Relaxed structures from a DFT study of interstitial Ta in In2O3 (Ia-3)

They can include metastable forms and reference structures, such as a clean host or a free molecule. Learned potentials proposed many of the starting structures, and made any amorphous part.

A periodic cell (In32O48Ta, charge +3), relaxed in r2SCAN:
81
Lattice="0 0 -10.1568 0 10.1568 0 10.1568 0 0" pbc="T T T"
In 5.127 5.124 -10.14
In 7.576 7.172 -10.147
In 5.085 10.107 -10.139
O 6.494 3.741 -9.161
O 3.229 1.292 -9.134
O 1.42 6.392 -9.149
O 8.643 8.705 -9.108
Ta 1.133 1.13 -9.022
O 9.352 1.277 -8.89
O 1.018 3.232 -8.857
O 1.246 9.35 -8.896
O 6.048 6.505 -8.793
O 4.071 8.717 -8.769
O 6.394 1.001 -8.734
O 3.754 4.096 -8.736
O 8.837 5.944 -8.737
In 5.094 2.575 -7.891
In 10.087 7.52 -7.905
In 2.263 5.085 -7.579
In 7.24 5.093 -7.594
In 7.924 10.135 -7.597
In 3.074 9.985 -7.388
In 5.131 7.582 -7.232
In 9.984 2.762 -7.088
O 1.298 1.005 -6.927
O 3.773 6.038 -6.489
O 6.413 9.202 -6.488
O 4.104 1.419 -6.399
O 6.045 3.663 -6.381
O 8.75 4.241 -6.394
O 0.993 6.483 -6.41
O 9.197 8.754 -6.417
O 8.723 1.381 -6.079
O 1.421 3.744 -6.052
O 6.528 6.429 -6.026
O 3.761 8.746 -5.91
In 10.116 0.011 -5.074
In 2.58 2.26 -5.058
In 2.561 7.235 -5.06
In 7.62 7.964 -5.055
In 5.131 0.009 -5.026
In 7.587 2.918 -5.023
In 0.017 5.12 -5.024
In 5.116 5.111 -5.039
O 1.42 8.832 -4.207
O 6.512 1.357 -4.104
O 3.669 3.769 -4.109
O 8.725 6.424 -4.101
O 1.007 1.414 -3.759
O 3.748 0.989 -3.661
O 9.208 3.661 -3.741
O 4.129 6.525 -3.723
O 6.056 8.719 -3.724
O 6.434 4.125 -3.627
O 1.363 6.044 -3.647
O 8.83 9.214 -3.601
In 0.008 7.572 -2.979
In 5.101 2.556 -2.914
In 7.182 0.002 -2.576
In 2.923 5.128 -2.569
In 2.251 10.084 -2.628
In 7.971 5.095 -2.535
In 10.14 2.55 -2.23
In 5.102 7.614 -2.187
O 8.716 1.032 -1.501
O 4.246 3.755 -1.405
O 1.386 4.072 -1.435
O 6.431 6.048 -1.431
O 1.047 8.642 -1.448
O 3.74 9.192 -1.395
O 5.954 1.413 -1.317
O 9.22 6.554 -1.325
O 8.76 3.733 -0.96
O 3.669 6.408 -0.948
O 6.556 8.823 -0.936
O 1.282 1.263 -0.803
In 9.603 9.583 -0.551
In 2.765 3.063 -0.172
In 7.53 2.243 -0.065
In 0.017 5.077 -0.042
In 2.558 7.918 -0.017

A periodic cell (In32O48Ta, charge +1), relaxed in r2SCAN:
81
Lattice="0 0 -10.1568 0 10.1568 0 10.1568 0 0" pbc="T T T"
In 5.129 5.114 -10.148
In 7.575 7.188 -10.132
In 5.075 10.15 -10.133
Ta 0.951 0.954 -9.208
O 3.411 1.267 -9.187
O 6.506 3.744 -9.176
O 1.426 6.423 -9.15
O 8.581 8.693 -9.028
O 0.973 3.392 -8.901
O 9.288 1.46 -8.756
O 6.048 6.488 -8.788
O 4.125 8.713 -8.776
O 6.428 1.013 -8.736
O 3.772 4.122 -8.712
O 8.839 5.957 -8.731
O 1.407 9.29 -8.705
In 5.097 2.565 -7.919
In 10.091 7.559 -7.913
In 7.927 0.006 -7.57
In 2.245 5.099 -7.595
In 7.26 5.086 -7.595
In 3.058 10.074 -7.443
In 5.132 7.601 -7.24
In 10.074 2.722 -7.103
O 1.263 0.974 -6.768
O 3.769 6.054 -6.492
O 6.412 9.214 -6.475
O 4.119 1.45 -6.388
O 6.053 3.669 -6.395
O 8.785 4.206 -6.424
O 0.987 6.506 -6.418
O 9.2 8.758 -6.389
O 8.715 1.387 -6.037
O 1.451 3.773 -6.043
O 6.535 6.436 -6.028
O 3.737 8.786 -5.958
In 10.152 0.029 -5.091
In 2.567 2.245 -5.064
In 5.112 5.111 -5.051
In 2.568 7.261 -5.075
In 7.63 7.979 -5.054
In 5.112 0.014 -5.033
In 7.601 2.921 -5.031
In 0.015 5.129 -5.049
O 1.432 8.839 -4.204
O 6.488 1.374 -4.115
O 3.67 3.769 -4.109
O 8.733 6.433 -4.104
O 9.214 3.687 -3.751
O 3.744 0.987 -3.655
O 1.013 1.426 -3.738
O 1.375 6.047 -3.674
O 4.135 6.534 -3.727
O 6.059 8.732 -3.729
O 6.437 4.134 -3.629
O 8.847 9.222 -3.599
In 0.031 7.574 -2.973
In 5.088 2.568 -2.901
In 7.19 0.03 -2.589
In 2.923 5.131 -2.561
In 2.25 10.089 -2.603
In 7.98 5.109 -2.533
In 0.007 2.591 -2.236
In 5.109 7.63 -2.183
O 8.696 1.133 -1.582
O 1.133 8.582 -1.469
O 4.206 3.738 -1.376
O 1.389 4.122 -1.448
O 6.434 6.058 -1.43
O 3.773 9.199 -1.404
O 5.96 1.431 -1.325
O 9.223 6.563 -1.316
O 8.758 3.773 -0.965
O 1.462 1.403 -0.871
O 3.687 6.412 -0.949
O 6.566 8.846 -0.941
In 9.541 9.541 -0.619
In 7.559 2.25 -0.073
In 2.723 3.056 -0.088
In 0.029 5.07 -0.011
In 2.591 7.927 0.001

A periodic cell (In32O48Ta, charge +5), relaxed in r2SCAN:
81
Lattice="0 0 -10.1568 0 10.1568 0 10.1568 0 0" pbc="T T T"
In 5.12 5.139 -10.15
O 6.484 3.747 -9.172
O 1.407 6.402 -9.162
O 3.234 1.335 -9.145
O 8.655 8.712 -9.14
Ta 1.159 1.17 -9.002
O 9.364 1.26 -8.905
O 1.259 9.376 -8.906
O 1.006 3.243 -8.836
O 6.043 6.516 -8.802
O 4.07 8.74 -8.783
O 6.39 1.006 -8.75
O 3.742 4.118 -8.739
O 8.829 5.957 -8.747
In 5.092 2.592 -7.902
In 10.079 7.526 -7.916
In 2.259 5.107 -7.577
In 7.234 5.103 -7.601
In 7.923 10.141 -7.613
In 3.099 10.008 -7.409
In 5.127 7.59 -7.24
In 9.997 2.762 -7.059
O 1.324 1.024 -6.932
O 3.768 6.056 -6.493
O 6.412 9.213 -6.502
O 4.107 1.434 -6.411
O 6.043 3.674 -6.391
O 8.751 4.241 -6.409
O 0.987 6.497 -6.421
O 9.197 8.771 -6.435
O 8.73 1.386 -6.09
O 1.423 3.759 -6.05
O 6.525 6.438 -6.037
O 3.748 8.763 -5.928
In 10.1 0.012 -5.068
In 2.582 2.272 -5.062
In 2.557 7.247 -5.063
In 7.61 7.971 -5.064
In 5.127 0.021 -5.037
In 7.58 2.929 -5.032
In 0.009 5.133 -5.029
In 5.112 5.123 -5.046
O 1.411 8.842 -4.21
O 6.508 1.367 -4.114
O 3.665 3.78 -4.113
O 8.719 6.434 -4.114
O 0.995 1.421 -3.77
O 3.737 1 -3.671
O 9.202 3.667 -3.745
O 1.356 6.058 -3.65
O 4.122 6.536 -3.731
O 6.043 8.731 -3.736
O 6.428 4.133 -3.634
O 8.816 9.218 -3.611
In 10.152 7.582 -2.986
In 5.095 2.568 -2.923
In 7.171 0.008 -2.589
In 2.918 5.139 -2.579
In 2.24 10.094 -2.64
In 7.96 5.106 -2.548
In 10.131 2.557 -2.234
In 5.093 7.622 -2.198
O 8.707 1.025 -1.501
O 1.012 8.673 -1.453
O 4.23 3.759 -1.408
O 1.374 4.084 -1.43
O 6.421 6.055 -1.44
O 3.722 9.208 -1.398
O 5.948 1.421 -1.329
O 9.207 6.559 -1.34
O 8.758 3.733 -0.963
O 3.655 6.425 -0.956
O 6.55 8.829 -0.951
O 1.265 1.278 -0.797
In 9.63 9.644 -0.518
In 2.748 3.106 -0.167
In 7.516 2.253 -0.078
In 0 5.099 -0.057
In 7.568 7.179 -0.005
In 2.544 7.936 -0.028
In 5.089 10.111 -0.001

A periodic cell (In32O48Ta, charge +2, atomic moments summing to 0.8 μB), relaxed in r2SCAN:
81
Lattice="0 0 -10.1568 0 10.1568 0 10.1568 0 0" pbc="T T T"
In 5.131 5.123 -10.145
In 7.585 7.189 -10.132
In 5.069 10.141 -10.132
O 3.298 1.26 -9.168
O 6.5 3.748 -9.166
Ta 1.017 1.019 -9.144
O 1.429 6.403 -9.148
O 8.64 8.723 -9.071
O 0.995 3.288 -8.904
O 9.29 1.416 -8.793
O 6.052 6.501 -8.789
O 4.113 8.712 -8.773
O 6.406 1.015 -8.734
O 3.764 4.107 -8.73
O 8.843 5.958 -8.734
O 1.37 9.291 -8.745
In 5.089 2.573 -7.905
In 10.1 7.547 -7.908
In 7.924 0.003 -7.578
In 2.259 5.09 -7.588
In 7.251 5.096 -7.593
In 3.059 10.017 -7.414
In 5.138 7.597 -7.232
In 10.019 2.748 -7.103
O 1.26 0.994 -6.871
O 3.775 6.046 -6.492
O 6.417 9.214 -6.478
O 4.106 1.432 -6.398
O 6.047 3.669 -6.388
O 8.766 4.231 -6.408
O 0.998 6.5 -6.414
O 9.2 8.761 -6.402
O 1.433 3.764 -6.056
O 8.714 1.39 -6.049
O 6.537 6.438 -6.023
O 3.755 8.765 -5.931
In 10.142 0.03 -5.094
In 2.574 2.258 -5.073
In 2.571 7.251 -5.065
In 7.63 7.981 -5.051
In 5.122 0.017 -5.032
In 7.598 2.93 -5.024
In 0.018 5.131 -5.04
In 5.119 5.118 -5.044
O 1.429 8.842 -4.204
O 6.501 1.373 -4.111
O 3.67 3.774 -4.116
O 8.736 6.441 -4.099
O 1.015 1.429 -3.758
O 3.748 0.997 -3.662
O 9.216 3.685 -3.746
O 1.375 6.051 -3.661
O 4.141 6.536 -3.723
O 6.064 8.735 -3.722
O 6.44 4.139 -3.626
O 8.849 9.232 -3.59
In 0.031 7.583 -2.973
In 5.097 2.57 -2.912
In 7.19 0.03 -2.579
In 2.931 5.137 -2.566
In 2.256 10.099 -2.615
In 7.982 5.11 -2.532
In 0.004 2.584 -2.239
In 5.112 7.63 -2.182
O 8.725 1.091 -1.524
O 4.233 3.755 -1.397
O 1.391 4.111 -1.449
O 6.441 6.064 -1.427
O 1.091 8.639 -1.439
O 3.761 9.199 -1.401
O 5.958 1.428 -1.321
O 9.233 6.572 -1.315
O 8.762 3.76 -0.963
O 1.42 1.368 -0.871
O 3.685 6.417 -0.948
O 6.573 8.848 -0.929
In 9.569 9.569 -0.593
In 7.547 2.256 -0.064
In 2.751 3.057 -0.145
In 0.031 5.068 -0.022
In 2.584 7.924 -0.003

A periodic cell (In32O48Ta, charge +4, atomic moments summing to 0.7 μB), relaxed in r2SCAN:
81
Lattice="0 0 -10.1568 0 10.1568 0 10.1568 0 0" pbc="T T T"
In 5.126 5.124 -10.141
In 7.573 7.169 -10.149
In 5.089 10.104 -10.144
O 6.493 3.738 -9.162
O 1.417 6.391 -9.152
O 3.232 1.304 -9.137
O 8.651 8.704 -9.12
Ta 1.143 1.139 -9.012
O 9.358 1.268 -8.889
O 1.253 9.355 -8.897
O 1.015 3.233 -8.844
O 6.047 6.505 -8.793
O 4.071 8.722 -8.772
O 6.394 0.998 -8.738
O 3.752 4.1 -8.731
O 8.835 5.945 -8.739
In 5.096 2.578 -7.891
In 10.086 7.517 -7.906
In 2.264 5.089 -7.574
In 7.239 5.093 -7.593
In 7.925 10.133 -7.6
In 3.087 9.992 -7.394
In 5.131 7.581 -7.232
In 9.993 2.755 -7.073
O 1.31 1.005 -6.924
O 3.773 6.041 -6.487
O 6.415 9.202 -6.49
O 4.108 1.421 -6.401
O 6.047 3.664 -6.382
O 8.754 4.235 -6.399
O 0.993 6.484 -6.412
O 9.198 8.756 -6.422
O 8.728 1.377 -6.08
O 1.425 3.744 -6.049
O 6.529 6.428 -6.027
O 3.756 8.749 -5.916
In 10.112 0.006 -5.069
In 2.584 2.26 -5.057
In 2.562 7.234 -5.058
In 7.618 7.962 -5.055
In 5.132 0.009 -5.027
In 7.587 2.918 -5.024
In 0.015 5.119 -5.024
In 5.117 5.112 -5.039
O 1.419 8.83 -4.206
O 6.512 1.357 -4.106
O 3.67 3.769 -4.107
O 8.725 6.423 -4.104
O 1.005 1.411 -3.761
O 3.745 0.989 -3.662
O 9.208 3.658 -3.74
O 4.128 6.525 -3.723
O 6.053 8.719 -3.726
O 6.434 4.123 -3.627
O 1.363 6.043 -3.646
O 8.828 9.211 -3.599
In 0.006 7.569 -2.982
In 5.101 2.558 -2.915
In 7.178 0 -2.58
In 2.924 5.127 -2.569
In 2.25 10.082 -2.631
In 7.968 5.095 -2.538
In 10.139 2.548 -2.23
In 5.101 7.612 -2.188
O 8.714 1.023 -1.496
O 4.239 3.75 -1.401
O 1.383 4.071 -1.429
O 6.429 6.045 -1.431
O 1.035 8.65 -1.449
O 3.735 9.193 -1.393
O 5.954 1.411 -1.32
O 9.217 6.555 -1.327
O 8.762 3.728 -0.958
O 3.665 6.409 -0.948
O 6.558 8.821 -0.939
O 1.275 1.263 -0.797
In 9.611 9.596 -0.543
In 2.759 3.079 -0.162
In 7.526 2.242 -0.067
In 0.011 5.082 -0.045
In 2.555 7.919 -0.019

A periodic cell (In64O96Ta, charge +5), relaxed in r2SCAN:
161
Lattice="-10.1568 -10.1568 0 -10.1568 0 -10.1568 0 -10.1568 -10.1568" pbc="T T T"
O -11.657 -11.602 -19.299
Ta -19.159 -19.159 -19.16
O -16.565 -16.209 -18.882
O -14.271 -13.828 -18.947
In -12.378 -10.185 -17.76
In -13.034 -15.248 -17.743
In -15.231 -12.687 -17.429
In -10.304 -7.412 -17.196
O -8.818 -9.145 -17.089
O -13.885 -11.13 -16.654
O -16.207 -18.88 -16.563
O -16.539 -14.27 -16.647
O -11.096 -11.542 -16.609
O -14.27 -16.648 -16.541
O -18.877 -16.564 -16.207
O -13.796 -13.883 -16.205
O -11.575 -8.785 -16.244
In -15.19 -20.308 -15.188
In -12.686 -17.43 -15.233
In -20.307 -15.187 -15.191
In -15.198 -15.199 -15.199
In -17.742 -13.034 -15.247
In -12.707 -12.358 -15.217
In -10.19 -10.172 -15.226
In -7.567 -7.902 -15.208
O -13.826 -18.947 -14.271
O -16.646 -16.54 -14.269
O -11.573 -13.89 -14.274
O -8.738 -11.483 -14.322
O -13.794 -8.833 -14.276
O -9.177 -8.722 -14.037
O -11.128 -16.655 -13.886
O -16.204 -13.797 -13.883
O -14.274 -11.575 -13.889
O -11.115 -6.518 -13.921
O -13.881 -16.205 -13.797
O -18.946 -14.27 -13.827
O -8.832 -14.275 -13.796
O -11.506 -11.123 -13.824
O -6.423 -9.174 -13.825
In -15.245 -17.743 -13.034
In -10.164 -12.695 -13.048
In -2.978 -10.157 -12.76
In -17.428 -15.232 -12.687
In -12.357 -15.218 -12.708
In -13.049 -10.165 -12.694
In -7.949 -10.177 -12.722
In -12.357 -5.087 -12.697
In -10.182 -17.761 -12.378
In -15.217 -12.708 -12.358
In -5.086 -12.697 -12.359
In -10.162 -7.626 -12.382
O -11.595 -19.302 -11.655
O -8.784 -16.24 -11.577
O -13.889 -14.275 -11.575
O -19.303 -11.652 -11.598
O -6.407 -11.147 -11.6
O -11.517 -9.18 -11.597
O -8.828 -6.05 -11.601
O -11.122 -13.825 -11.506
O -9.178 -11.597 -11.518
O -16.61 -11.099 -11.543
O -14.322 -8.739 -11.484
O -4.158 -8.744 -11.511
O -6.061 -6.498 -11.499
O -11.118 -3.596 -11.489
O -8.749 -8.829 -11.188
O -11.541 -16.611 -11.099
O -16.654 -13.886 -11.129
O -6.517 -13.921 -11.117
O -13.824 -11.507 -11.123
O -3.593 -11.489 -11.12
O -11.599 -6.409 -11.148
In -7.412 -17.2 -10.31
In -10.171 -15.228 -10.189
In -12.693 -13.049 -10.165
In -17.761 -12.378 -10.185
In -7.624 -12.382 -10.163
In -15.227 -10.191 -10.172
In -10.173 -10.174 -10.174
In -5.082 -10.182 -10.156
In -12.721 -7.951 -10.177
In -2.628 -7.927 -10.225
In -7.625 -7.297 -10.173
In -10.155 -5.085 -10.182
In -5.093 -5.083 -10.164
In -15.188 -5.035 -10.151
In -12.76 -2.982 -10.157
O -8.721 -14.035 -9.177
O -11.596 -11.518 -9.18
O -6.492 -8.833 -9.194
O -13.827 -6.425 -9.175
O -3.662 -6.416 -9.192
O -8.765 -3.646 -9.168
O -17.083 -8.82 -9.143
O -0.777 -8.906 -8.892
O -8.886 -0.778 -8.903
O -9.147 -17.086 -8.82
O -14.275 -13.796 -8.833
O -16.242 -11.578 -8.785
O -6.048 -11.601 -8.829
O -8.827 -11.186 -8.75
O -3.644 -9.168 -8.765
O -11.186 -8.751 -8.829
O -9.193 -6.493 -8.834
O -11.483 -14.323 -8.738
O -14.035 -9.178 -8.722
O -6.428 -6.052 -8.745
O -11.51 -4.162 -8.743
In -10.176 -12.722 -7.951
In -5.098 -7.621 -7.962
In -15.21 -7.569 -7.903
In -10.225 -2.631 -7.926
In -7.901 -15.208 -7.569
In -12.381 -10.163 -7.626
In -7.295 -10.173 -7.627
In -7.961 -5.1 -7.621
In -2.93 -5.059 -7.638
In -17.195 -10.307 -7.413
In -10.172 -7.627 -7.297
In -5.044 -2.595 -7.251
O -13.92 -11.117 -6.518
O -8.832 -9.194 -6.493
O -11.498 -6.064 -6.498
O -6.432 -4.114 -6.511
O -9.173 -13.827 -6.424
O -11.146 -11.6 -6.409
O -6.05 -8.746 -6.429
O -4.112 -6.51 -6.432
O -1.408 -5.924 -6.427
O -9.191 -3.664 -6.416
O -6.496 -11.499 -6.064
O -11.599 -8.829 -6.05
O -8.745 -6.429 -6.052
O -3.651 -3.748 -6.041
O -6.427 -1.41 -5.924
In -12.696 -12.359 -5.088
In -10.18 -10.156 -5.085
In -5.082 -10.164 -5.093
In -7.62 -7.962 -5.099
In -10.163 -5.095 -5.082
In -5.089 -5.09 -5.09
In -7.637 -2.931 -5.059
In -2.593 -7.251 -5.045
O -8.742 -11.51 -4.16
O -6.51 -6.432 -4.114
O -1.451 -3.75 -4.107
O -6.415 -9.191 -3.663
O -3.747 -6.042 -3.653
O -6.04 -3.653 -3.748
O -4.106 -1.452 -3.75
O -11.489 -11.12 -3.598
O -9.167 -8.764 -3.647
In -10.157 -12.759 -2.98
In -5.058 -7.638 -2.931
In -7.926 -10.224 -2.628
In -7.251 -5.044 -2.594
O -3.749 -4.108 -1.452
O -5.922 -6.428 -1.41
O -8.892 -8.881 -0.779
In -0.531 -0.53 -0.524

A periodic cell (In64O96Ta, charge +4, atomic moments summing to 0.7 μB), relaxed in r2SCAN:
161
Lattice="-10.1568 -10.1568 0 -10.1568 0 -10.1568 0 -10.1568 -10.1568" pbc="T T T"
In -15.194 -15.195 -20.309
O -11.669 -11.6 -19.294
Ta -19.178 -19.177 -19.176
O -16.567 -16.216 -18.886
O -14.279 -13.831 -18.946
In -12.385 -10.182 -17.759
In -13.038 -15.25 -17.744
In -15.235 -12.688 -17.429
In -10.316 -7.412 -17.215
O -8.837 -9.151 -17.093
O -13.893 -11.13 -16.653
O -16.216 -18.883 -16.564
O -16.542 -14.273 -16.649
O -11.106 -11.545 -16.606
O -14.273 -16.648 -16.54
O -18.885 -16.568 -16.216
O -13.797 -13.884 -16.206
O -11.586 -8.784 -16.244
In -17.745 -13.038 -15.25
In -15.194 -20.308 -15.191
In -12.688 -17.429 -15.234
In -20.309 -15.193 -15.194
In -15.2 -15.199 -15.198
In -12.71 -12.357 -15.218
In -10.191 -10.168 -15.232
In -7.574 -7.902 -15.212
O -13.829 -18.946 -14.276
O -16.649 -16.54 -14.271
O -11.577 -13.89 -14.274
O -8.74 -11.481 -14.322
O -13.799 -8.834 -14.274
O -9.18 -8.721 -14.031
O -11.13 -16.655 -13.892
O -16.207 -13.797 -13.884
O -14.276 -11.576 -13.889
O -11.119 -6.518 -13.919
O -13.884 -16.206 -13.796
O -18.947 -14.277 -13.83
O -8.835 -14.273 -13.798
O -11.508 -11.121 -13.824
O -6.425 -9.173 -13.825
In -15.249 -17.744 -13.036
In -10.167 -12.692 -13.049
In -2.982 -10.154 -12.764
In -17.429 -15.234 -12.688
In -12.357 -15.219 -12.708
In -13.051 -10.166 -12.692
In -7.952 -10.175 -12.722
In -12.361 -5.087 -12.697
In -10.183 -17.762 -12.383
In -15.219 -12.709 -12.357
In -5.088 -12.697 -12.361
In -10.165 -7.626 -12.381
O -11.597 -19.299 -11.661
O -8.786 -16.243 -11.587
O -13.89 -14.276 -11.576
O -19.296 -11.664 -11.602
O -6.409 -11.146 -11.601
O -11.519 -9.18 -11.595
O -8.83 -6.049 -11.6
O -11.121 -13.825 -11.507
O -9.182 -11.594 -11.517
O -16.608 -11.105 -11.545
O -14.324 -8.74 -11.482
O -4.162 -8.744 -11.513
O -6.064 -6.501 -11.498
O -11.122 -3.591 -11.487
O -8.751 -8.828 -11.184
O -11.545 -16.609 -11.105
O -16.654 -13.892 -11.13
O -6.519 -13.919 -11.119
O -13.825 -11.508 -11.121
O -3.594 -11.487 -11.122
O -11.602 -6.408 -11.147
In -7.413 -17.215 -10.317
In -10.168 -15.234 -10.19
In -12.693 -13.05 -10.166
In -17.762 -12.384 -10.184
In -7.627 -12.381 -10.164
In -15.234 -10.191 -10.168
In -10.174 -10.173 -10.173
In -5.085 -10.18 -10.158
In -12.724 -7.951 -10.176
In -2.627 -7.928 -10.227
In -7.628 -7.296 -10.172
In -10.159 -5.084 -10.181
In -5.092 -5.085 -10.165
In -12.768 -2.983 -10.153
O -8.722 -14.031 -9.179
O -11.596 -11.518 -9.181
O -6.496 -8.832 -9.194
O -13.828 -6.425 -9.174
O -3.664 -6.416 -9.193
O -8.769 -3.651 -9.167
O -17.095 -8.836 -9.143
O -0.791 -8.892 -8.889
O -8.902 -0.788 -8.904
O -9.148 -17.089 -8.836
O -14.275 -13.797 -8.835
O -16.249 -11.585 -8.784
O -6.05 -11.6 -8.83
O -3.653 -9.166 -8.767
O -11.186 -8.75 -8.829
O -9.196 -6.494 -8.833
O -11.483 -14.323 -8.739
O -8.829 -11.184 -8.749
O -14.034 -9.179 -8.721
O -6.431 -6.051 -8.746
O -11.515 -4.163 -8.744
In -10.176 -12.723 -7.951
In -5.1 -7.621 -7.963
In -15.215 -7.573 -7.903
In -10.232 -2.629 -7.926
In -7.904 -15.215 -7.575
In -12.383 -10.164 -7.627
In -7.297 -10.172 -7.628
In -7.965 -5.099 -7.622
In -2.931 -5.059 -7.638
In -17.214 -10.313 -7.41
In -10.173 -7.627 -7.297
In -5.047 -2.595 -7.254
O -13.921 -11.119 -6.519
O -8.834 -9.194 -6.496
O -11.499 -6.064 -6.5
O -6.435 -4.115 -6.512
O -9.175 -13.829 -6.425
O -11.147 -11.601 -6.409
O -6.052 -8.746 -6.43
O -4.117 -6.511 -6.433
O -1.414 -5.923 -6.425
O -9.194 -3.663 -6.416
O -6.502 -11.499 -6.064
O -11.601 -8.83 -6.051
O -8.747 -6.43 -6.053
O -3.655 -3.749 -6.041
O -6.425 -1.413 -5.922
In -12.698 -12.36 -5.088
In -10.181 -10.158 -5.086
In -5.086 -10.165 -5.092
In -7.622 -7.963 -5.1
In -10.166 -5.092 -5.084
In -5.092 -5.091 -5.091
In -7.639 -2.93 -5.059
In -2.596 -7.253 -5.045
O -8.745 -11.513 -4.164
O -6.512 -6.433 -4.117
O -1.453 -3.752 -4.108
O -4.108 -1.451 -3.752
O -6.417 -9.193 -3.664
O -9.168 -8.768 -3.653
O -3.75 -6.041 -3.654
O -6.042 -3.654 -3.75
O -11.488 -11.121 -3.595
In -10.154 -12.765 -2.984
In -5.061 -7.638 -2.93
In -7.927 -10.228 -2.629
In -7.255 -5.045 -2.595
O -3.753 -4.108 -1.452
O -5.923 -6.425 -1.413
O -8.893 -8.888 -0.789
In -0.555 -0.561 -0.553

A periodic cell (In32O48Ta, charge +5), relaxed in HSE06:
81
Lattice="0 0 -10.1568 0 10.1568 0 10.1568 0 0" pbc="T T T"
In 5.117 5.141 -10.152
O 6.481 3.747 -9.173
O 1.401 6.404 -9.159
O 8.659 8.706 -9.152
O 3.218 1.35 -9.15
Ta 1.155 1.166 -9.005
O 9.375 1.241 -8.894
O 1.27 9.386 -8.925
O 6.393 1.011 -8.757
O 1.002 3.226 -8.819
O 8.823 5.963 -8.75
O 6.045 6.51 -8.8
O 4.08 8.755 -8.789
O 3.743 4.131 -8.727
In 5.104 2.605 -7.9
In 10.073 7.517 -7.916
In 2.26 5.118 -7.564
In 7.242 5.101 -7.6
In 7.929 10.14 -7.612
In 3.123 10.035 -7.425
In 5.129 7.594 -7.243
In 10.024 2.747 -7.035
O 1.34 1.019 -6.947
O 3.765 6.068 -6.485
O 6.419 9.211 -6.502
O 4.12 1.444 -6.411
O 6.054 3.684 -6.394
O 8.761 4.224 -6.412
O 0.986 6.494 -6.422
O 9.194 8.768 -6.442
O 8.745 1.381 -6.08
O 1.434 3.758 -6.037
O 6.519 6.44 -6.043
O 3.745 8.773 -5.946
In 2.595 2.271 -5.051
In 2.558 7.255 -5.067
In 7.608 7.966 -5.068
In 10.095 10.152 -5.059
In 5.129 0.017 -5.038
In 7.582 2.927 -5.03
In 0.006 5.131 -5.028
In 5.11 5.122 -5.048
O 1.408 8.836 -4.203
O 6.5 1.369 -4.112
O 3.673 3.777 -4.102
O 8.721 6.431 -4.112
O 0.999 1.413 -3.768
O 3.736 0.998 -3.674
O 9.2 3.667 -3.739
O 1.358 6.059 -3.659
O 4.115 6.531 -3.73
O 6.045 8.733 -3.738
O 6.429 4.127 -3.64
O 8.812 9.203 -3.622
In 10.15 7.572 -2.985
In 5.092 2.57 -2.915
In 7.173 0.005 -2.598
In 2.915 5.141 -2.576
In 2.24 10.088 -2.649
In 7.955 5.101 -2.55
In 10.13 2.558 -2.229
In 5.089 7.62 -2.203
O 8.7 1.014 -1.498
O 1.001 8.676 -1.459
O 4.212 3.757 -1.397
O 1.369 4.094 -1.415
O 6.418 6.056 -1.437
O 3.715 9.204 -1.401
O 5.954 1.418 -1.335
O 9.192 6.549 -1.344
O 8.756 3.726 -0.965
O 3.655 6.432 -0.958
O 6.539 8.825 -0.965
O 1.246 1.289 -0.786
In 9.637 9.65 -0.514
In 7.508 2.252 -0.084
In 2.733 3.131 -0.139
In 10.141 5.109 -0.062
In 7.559 7.182 -0.008
In 2.545 7.941 -0.029
In 5.099 10.107 -0.017

A periodic cell (In32O48Ta, charge +4, net moment 1 μB), relaxed in HSE06:
81
Lattice="0 0 -10.1568 0 10.1568 0 10.1568 0 0" pbc="T T T"
In 5.115 5.144 -10.149
O 3.208 1.337 -9.151
O 6.477 3.753 -9.172
O 1.401 6.406 -9.156
O 8.656 8.704 -9.139
Ta 1.126 1.143 -9.03
O 9.354 1.236 -8.888
O 1.269 9.369 -8.935
O 6.393 1.016 -8.757
O 1.006 3.221 -8.834
O 6.043 6.515 -8.797
O 4.081 8.754 -8.787
O 3.746 4.133 -8.724
O 8.822 5.957 -8.75
In 5.102 2.603 -7.901
In 10.072 7.516 -7.912
In 2.257 5.115 -7.568
In 7.243 5.102 -7.598
In 7.931 10.146 -7.615
In 3.109 10.033 -7.419
In 5.128 7.599 -7.242
In 10.022 2.75 -7.049
O 1.325 1.019 -6.949
O 3.766 6.067 -6.485
O 6.42 9.215 -6.502
O 4.12 1.446 -6.413
O 6.055 3.686 -6.393
O 8.761 4.229 -6.41
O 0.987 6.49 -6.419
O 9.191 8.765 -6.435
O 8.742 1.384 -6.076
O 1.434 3.758 -6.038
O 6.521 6.442 -6.04
O 3.749 8.773 -5.941
In 10.098 0.003 -5.063
In 2.591 2.269 -5.056
In 2.561 7.255 -5.07
In 7.612 7.969 -5.068
In 5.132 0.021 -5.044
In 7.586 2.928 -5.031
In 0.009 5.127 -5.027
In 5.113 5.125 -5.046
O 1.409 8.834 -4.214
O 6.502 1.373 -4.114
O 3.673 3.778 -4.104
O 8.721 6.431 -4.11
O 1.003 1.413 -3.765
O 3.741 0.999 -3.681
O 9.203 3.669 -3.739
O 1.361 6.056 -3.657
O 4.119 6.533 -3.729
O 6.048 8.734 -3.739
O 6.43 4.131 -3.638
O 8.819 9.21 -3.61
In 0.001 7.572 -2.988
In 5.089 2.573 -2.916
In 2.247 10.083 -2.656
In 7.172 0.013 -2.598
In 2.916 5.14 -2.572
In 7.957 5.103 -2.546
In 10.133 2.556 -2.227
In 5.09 7.625 -2.202
O 8.692 1.032 -1.502
O 1.021 8.668 -1.467
O 4.218 3.761 -1.397
O 1.372 4.093 -1.417
O 6.419 6.061 -1.437
O 3.724 9.204 -1.406
O 5.945 1.421 -1.337
O 9.198 6.561 -1.34
O 8.752 3.736 -0.967
O 3.657 6.431 -0.955
O 6.549 8.831 -0.96
O 1.221 1.28 -0.803
In 9.612 9.624 -0.547
In 7.503 2.259 -0.086
In 2.739 3.122 -0.136
In 10.147 5.108 -0.061
In 7.56 7.184 -0.001
In 2.544 7.943 -0.025
In 5.097 10.109 -0.011
